Relaxed structures: In6Ga2PAs7

In In6Ga2PAs7, one Ga atom in 4 (next to 3 As and 1 P) was replaced by Mg, Si or Zn. All runs used one cell of 32 atoms, in which the atoms and the lattice relaxed.

In6Ga2PAs7 (Pm), relaxed in r2SCAN+rVV10:
{"group": "Pm", "cell": {"a": 5.93, "b": 4.204, "c": 16.879, "beta": 90.02}, "sites": [["As", "1a", 0.0273, 0, 0.4944], ["As", "1a", 0.9888, 0, 0.7423], ["As", "1a", 0.9902, 0, 0.2621], ["As", "1a", 0.9905, 0, 0.0017], ["As", "1b", 0.4895, 0.5, 0.87], ["As", "1b", 0.4896, 0.5, 0.1304], ["As", "1b", 0.5275, 0.5, 0.3858], ["Ga", "1a", 0.7599, 0, 0.3824], ["Ga", "1b", 0.2606, 0.5, 0.4984], ["In", "1a", 0.7386, 0, 0.614], ["In", "1a", 0.748, 0, 0.8723], ["In", "1a", 0.7487, 0, 0.1316], ["In", "1b", 0.2483, 0.5, 0.0001], ["In", "1b", 0.249, 0.5, 0.7391], ["In", "1b", 0.2538, 0.5, 0.262], ["P", "1b", 0.4896, 0.5, 0.6134]]}

Mg substituting for Ga (next to 3 As and 1 P) in In6Ga2PAs7 (Pm), 1 in 4, relaxed in r2SCAN:
32
Lattice="-5.9862 4.2232 0.0041 5.9862 4.2232 -0.0041 0.0118 4.2232 -17.0087" pbc="T T T"
In 1.519 10.558 -16.973
As 2.966 6.335 -14.868
As -3.037 6.335 -14.761
In -1.471 8.442 -14.828
In 4.515 8.451 -14.832
As -0.043 4.241 -12.628
In 1.546 6.335 -12.645
As -0.043 8.429 -12.628
In -4.485 6.335 -12.535
P 2.956 6.335 -10.561
In -1.573 4.195 -10.453
In -1.573 8.474 -10.453
P -3.06 6.335 -10.407
Ga -4.497 6.335 -8.476
Mg 1.523 6.335 -8.501
As 0.08 4.157 -8.396
As 0.08 8.513 -8.396
As -2.836 6.335 -6.577
Ga -1.449 4.178 -6.481
As 3.156 6.335 -6.469
Ga -1.449 8.491 -6.481
In -4.457 6.335 -4.487
As -0.044 4.236 -4.442
In 1.559 6.335 -4.408
As -0.044 8.434 -4.442
In -1.48 4.223 -2.24
In 4.506 4.223 -2.244
As -3.043 6.335 -2.246
As 2.948 6.335 -2.161
In 1.509 2.112 -0.05
As -0.045 4.222 -0.026
As 5.942 4.224 -0.03

Mg substituting for Ga (next to 3 As and 1 P) in In6Ga2PAs7 (Pm), 1 in 4, relaxed in PBEsol:
32
Lattice="-5.9666 4.2087 0.0044 5.9666 4.2087 -0.0044 0.0126 4.2087 -16.9429" pbc="T T T"
In 1.516 10.522 -16.902
As 2.958 6.313 -14.813
In -1.463 8.413 -14.769
In 4.503 8.422 -14.773
As -3.026 6.313 -14.697
As -0.041 4.227 -12.576
In 1.544 6.313 -12.6
As -0.041 8.399 -12.576
In -4.469 6.313 -12.48
P 2.951 6.313 -10.525
In -1.57 4.182 -10.413
P -3.045 6.313 -10.364
In -1.57 8.444 -10.413
Mg 1.515 6.313 -8.476
As 0.08 4.143 -8.365
Ga -4.485 6.313 -8.446
As 0.08 8.483 -8.365
As -2.826 6.313 -6.557
Ga -1.451 4.166 -6.455
Ga -1.451 8.46 -6.455
As 3.142 6.313 -6.445
In -4.443 6.313 -4.475
As -0.042 4.222 -4.425
In 1.555 6.313 -4.387
As -0.042 8.404 -4.425
In -1.474 4.208 -2.231
In 4.493 4.209 -2.236
As -3.032 6.313 -2.242
As 2.939 6.313 -2.149
In 1.505 2.104 -0.054
As -0.044 4.208 -0.025
As 5.922 4.21 -0.03

Mg substituting for Ga (next to 3 As and 1 P) in In6Ga2PAs7 (Pm), 1 in 4, relaxed in r2SCAN+rVV10:
32
Lattice="-5.9608 4.2047 0.0052 5.9608 4.2047 -0.0052 0.0148 4.2047 -16.9441" pbc="T T T"
In 1.516 10.512 -16.906
As 2.955 6.307 -14.815
In -1.461 8.405 -14.771
In 4.5 8.414 -14.777
As -3.024 6.307 -14.7
As -0.042 4.223 -12.579
In 1.544 6.307 -12.601
As -0.042 8.391 -12.579
In -4.464 6.307 -12.484
P 2.946 6.307 -10.522
In -1.562 4.178 -10.411
P -3.044 6.307 -10.364
In -1.562 8.436 -10.411
Mg 1.518 6.307 -8.47
As 0.085 4.139 -8.362
Ga -4.476 6.307 -8.442
As 0.085 8.475 -8.362
As -2.82 6.307 -6.554
Ga -1.444 4.161 -6.457
Ga -1.444 8.453 -6.457
As 3.143 6.307 -6.445
In -4.437 6.307 -4.475
As -0.044 4.218 -4.426
In 1.554 6.307 -4.391
As -0.044 8.397 -4.426
In -1.473 4.204 -2.233
In 4.488 4.205 -2.238
As -3.031 6.307 -2.241
As 2.934 6.307 -2.15
In 1.503 2.102 -0.054
As -0.047 4.204 -0.026
As 5.914 4.206 -0.031

Si substituting for Ga (next to 3 As and 1 P) in In6Ga2PAs7 (Pm), 1 in 4, relaxed in r2SCAN:
32
Lattice="-5.9027 4.2786 -0.0062 5.9027 4.2786 0.0062 -0.0176 4.2786 -16.8924" pbc="T T T"
In 1.43 6.418 -16.866
As -3.024 6.418 -14.717
In -1.524 8.562 -14.733
In 4.379 8.553 -14.727
As 2.862 6.418 -14.646
As -0.087 4.26 -12.525
In -4.444 6.418 -12.499
As -0.087 8.576 -12.525
In 1.406 6.418 -12.435
P -3.009 6.418 -10.371
In -1.556 4.302 -10.343
P 2.863 6.418 -10.269
In -1.556 8.534 -10.343
As 0.242 4.311 -8.361
Ga -4.367 6.418 -8.424
Si 1.516 6.418 -8.411
As 0.242 8.525 -8.361
As 3.115 6.418 -6.591
Ga -1.416 4.319 -6.492
As -2.778 6.418 -6.522
Ga -1.416 8.517 -6.492
In 1.462 6.418 -4.466
As -0.063 4.264 -4.443
In -4.406 6.418 -4.423
As -0.063 8.571 -4.443
In -1.502 4.278 -2.229
In 4.4 4.28 -2.223
As -3.01 6.418 -2.188
As 2.886 6.418 -2.24
As -0.056 4.28 -0.03
As 5.847 4.278 -0.024
In 1.451 6.418 -0.026

Si substituting for Ga (next to 3 As and 1 P) in In6Ga2PAs7 (Pm), 1 in 4, relaxed in PBEsol:
32
Lattice="-5.8832 4.2636 -0.0069 5.8832 4.2636 0.0069 -0.0197 4.2636 -16.8245" pbc="T T T"
In 1.424 6.395 -16.792
As -3.016 6.395 -14.659
In -1.521 8.532 -14.673
In 4.363 8.522 -14.667
As 2.849 6.395 -14.579
As -0.09 4.244 -12.472
As -0.09 8.547 -12.472
In -4.431 6.395 -12.448
In 1.399 6.395 -12.375
In -1.557 4.287 -10.299
P -2.998 6.395 -10.333
In -1.557 8.504 -10.299
P 2.859 6.395 -10.23
Ga -4.352 6.395 -8.393
Si 1.51 6.395 -8.378
As 0.241 4.296 -8.331
As 0.241 8.495 -8.331
As 3.111 6.395 -6.566
Ga -1.416 4.303 -6.469
As -2.771 6.395 -6.495
Ga -1.416 8.488 -6.469
In 1.456 6.395 -4.455
As -0.062 4.249 -4.426
In -4.392 6.395 -4.403
As -0.062 8.542 -4.426
In -1.497 4.263 -2.22
In 4.386 4.265 -2.213
As -3.001 6.395 -2.177
As 2.875 6.395 -2.236
As -0.055 4.265 -0.03
As 5.828 4.262 -0.023
In 1.447 6.395 -0.028

Si substituting for Ga (next to 3 As and 1 P) in In6Ga2PAs7 (Pm), 1 in 4, relaxed in r2SCAN+rVV10:
32
Lattice="-5.871 4.263 -0.0062 5.871 4.263 0.0062 -0.0174 4.263 -16.8287" pbc="T T T"
In 1.424 6.395 -16.8
As -3.008 6.395 -14.662
In -1.514 8.531 -14.678
In 4.357 8.521 -14.672
As 2.845 6.395 -14.587
As -0.088 4.244 -12.476
In -4.419 6.395 -12.451
As -0.088 8.545 -12.476
In 1.399 6.395 -12.384
In -1.548 4.285 -10.3
P -2.992 6.395 -10.33
In -1.548 8.504 -10.3
P 2.85 6.395 -10.229
Ga -4.347 6.395 -8.39
Si 1.505 6.395 -8.377
As 0.242 4.295 -8.328
As 0.242 8.494 -8.328
As 3.104 6.395 -6.568
Ga -1.413 4.302 -6.469
As -2.762 6.395 -6.499
Ga -1.413 8.487 -6.469
In 1.455 6.395 -4.454
As -0.063 4.249 -4.43
In -4.381 6.395 -4.409
As -0.063 8.54 -4.43
In -1.493 4.262 -2.223
In 4.378 4.264 -2.216
As -2.996 6.395 -2.179
As 2.869 6.395 -2.235
As -0.056 4.264 -0.032
As 5.815 4.262 -0.025
In 1.445 6.395 -0.027

Zn substituting for Ga (next to 3 As and 1 P) in In6Ga2PAs7 (Pm), 1 in 4, relaxed in r2SCAN:
32
Lattice="-5.9605 4.2035 0.0037 5.9605 4.2035 -0.0037 0.0106 4.2035 -16.9655" pbc="T T T"
In 1.51 10.509 -16.956
As 2.932 6.305 -14.777
In -1.47 8.406 -14.783
In 4.49 8.408 -14.787
As -3.034 6.305 -14.738
As -0.058 4.214 -12.577
As -0.058 8.396 -12.577
In -4.464 6.305 -12.508
In 1.528 6.305 -12.537
In -1.562 4.177 -10.392
P -3.042 6.305 -10.383
P 2.904 6.305 -10.412
In -1.562 8.433 -10.392
Ga -4.462 6.305 -8.457
Zn 1.54 6.305 -8.484
As 0.152 4.212 -8.378
As 0.152 8.399 -8.378
As -2.819 6.305 -6.563
As 3.114 6.305 -6.562
Ga -1.436 4.169 -6.504
Ga -1.436 8.441 -6.504
As -0.056 4.21 -4.452
In -4.436 6.305 -4.473
In 1.547 6.305 -4.464
As -0.056 8.4 -4.452
In -1.477 4.202 -2.243
In 4.484 4.205 -2.247
As -3.039 6.305 -2.226
As 2.919 6.305 -2.2
In 1.501 2.102 -0.02
As -0.055 4.203 -0.026
As 5.905 4.204 -0.03

Zn substituting for Ga (next to 3 As and 1 P) in In6Ga2PAs7 (Pm), 1 in 4, relaxed in PBEsol:
32
Lattice="-5.9398 4.1871 0.0043 5.9398 4.1871 -0.0043 0.0122 4.1871 -16.8967" pbc="T T T"
In 1.509 10.468 -16.885
As -3.022 6.281 -14.673
As 2.924 6.281 -14.713
In -1.461 8.373 -14.721
In 4.479 8.375 -14.726
As -0.056 4.198 -12.521
In -4.445 6.281 -12.451
In 1.528 6.281 -12.48
As -0.056 8.363 -12.521
P 2.894 6.281 -10.361
In -1.558 4.161 -10.347
P -3.026 6.281 -10.339
In -1.558 8.401 -10.347
Zn 1.528 6.281 -8.454
Ga -4.452 6.281 -8.425
As 0.158 4.204 -8.347
As 0.158 8.357 -8.347
Ga -1.436 4.153 -6.481
As -2.809 6.281 -6.541
As 3.097 6.281 -6.548
Ga -1.436 8.409 -6.481
In -4.42 6.281 -4.459
As -0.055 4.195 -4.436
In 1.544 6.281 -4.449
As -0.055 8.367 -4.436
In -1.469 4.185 -2.235
In 4.47 4.189 -2.24
As -3.029 6.281 -2.219
As 2.909 6.281 -2.193
In 1.498 2.094 -0.02
As -0.055 4.186 -0.025
As 5.885 4.188 -0.03

Zn substituting for Ga (next to 3 As and 1 P) in In6Ga2PAs7 (Pm), 1 in 4, relaxed in r2SCAN+rVV10:
32
Lattice="-5.9346 4.1843 0.0042 5.9346 4.1843 -0.0042 0.012 4.1843 -16.9015" pbc="T T T"
In 1.506 10.461 -16.891
As -3.022 6.276 -14.68
As 2.919 6.276 -14.722
In -1.461 8.367 -14.727
In 4.473 8.37 -14.731
As -0.058 4.196 -12.528
In -4.443 6.276 -12.458
In 1.525 6.276 -12.489
As -0.058 8.357 -12.528
P 2.892 6.276 -10.369
In -1.552 4.158 -10.349
P -3.027 6.276 -10.341
In -1.552 8.395 -10.349
Zn 1.53 6.276 -8.451
Ga -4.443 6.276 -8.424
As 0.156 4.194 -8.345
As 0.156 8.358 -8.345
Ga -1.431 4.151 -6.481
As -2.804 6.276 -6.541
As 3.101 6.276 -6.541
Ga -1.431 8.402 -6.481
In -4.415 6.276 -4.46
In 1.543 6.276 -4.45
As -0.056 4.191 -4.437
As -0.056 8.362 -4.437
In -1.469 4.182 -2.236
In 4.465 4.186 -2.241
As -3.028 6.276 -2.219
As 2.904 6.276 -2.193
In 1.496 2.092 -0.022
As -0.057 4.183 -0.027
As 5.877 4.185 -0.031
